Relaxed structures: CsVMo2O8

Shear strain was applied to CsVMo2O8 between [11-20] and [0001]. The strain is the decrease of the right angle between them, in hundredths of a radian. Only the atoms relaxed in the strained cells.

CsVMo2O8 (P-3m1), spin-polarized, relaxed in PBEsol (GPAW):
{"group": "P-3m1", "cell": {"a": 5.665, "c": 7.95}, "sites": [["Cs", "1a", 0, 0, 0], ["Mo", "2d", "1/3", "2/3", 0.7128], ["O", "2d", "1/3", "2/3", 0.9292], ["O", "6i", 0.1612, 0.3224, 0.6428], ["V", "1b", 0, 0, 0.5]]}

CsVMo2O8 (P-3m1), +1.5% shear strain between [11-20] and [0001], spin-polarized, relaxed in PBEsol (GPAW):
{"group": "P-1", "cell": {"a": 5.665, "b": 5.665, "c": 7.951, "alpha": 90.43, "beta": 90.43, "gamma": 120.0}, "sites": [["Cs", "1a", 0, 0, 0], ["Mo", "2i", 0.3368, 0.6702, 0.7127], ["O", "2i", 0.1631, 0.8407, 0.6428], ["O", "2i", 0.1636, 0.3246, 0.6427], ["O", "2i", 0.3203, 0.1589, 0.3572], ["O", "2i", 0.3403, 0.6736, 0.9291], ["V", "1b", 0, 0, 0.5]]}

CsVMo2O8 (P-3m1), +3% shear strain between [11-20] and [0001], spin-polarized, relaxed in PBEsol (GPAW):
{"group": "P-1", "cell": {"a": 5.665, "b": 5.665, "c": 7.952, "alpha": 90.86, "beta": 90.86, "gamma": 119.99}, "sites": [["Cs", "1a", 0, 0, 0], ["Mo", "2i", 0.3409, 0.6749, 0.7127], ["O", "2i", 0.1665, 0.3292, 0.6405], ["O", "2i", 0.1666, 0.8454, 0.6438], ["O", "2i", 0.3169, 0.1547, 0.3561], ["O", "2i", 0.3463, 0.6787, 0.9291], ["V", "1b", 0, 0, 0.5]]}

CsVMo2O8 (P-3m1), +4.5% shear strain between [11-20] and [0001], spin-polarized, relaxed in PBEsol (GPAW):
{"group": "P-1", "cell": {"a": 5.665, "b": 5.665, "c": 7.953, "alpha": 91.29, "beta": 91.29, "gamma": 119.99}, "sites": [["Cs", "1a", 0, 0, 0], ["Mo", "2i", 0.3448, 0.681, 0.7124], ["O", "2i", 0.1686, 0.3367, 0.6351], ["O", "2i", 0.171, 0.854, 0.6473], ["O", "2i", 0.3137, 0.1484, 0.3552], ["O", "2i", 0.3521, 0.6814, 0.9288], ["V", "1b", 0, 0, 0.5]]}
